Relaxed structures: Cu2GaAlS4

In Cu2GaAlS4, every Al atom was replaced by B, In or Tl. Each began in the structure of Cu2GaAlS4, and the atoms and the lattice relaxed within its symmetry.

Cu2GaTlS4 (I-4), relaxed in PBE (VASP):
{"group": "I-4", "cell": {"a": 5.514, "c": 11.083}, "sites": [["Cu", "2a", 0, 0, 0], ["Cu", "2d", 0, 0.5, 0.75], ["Ga", "2c", 0, 0.5, 0.25], ["S", "8g", 0.2267, 0.7729, 0.8654], ["Tl", "2b", 0, 0, 0.5]]}
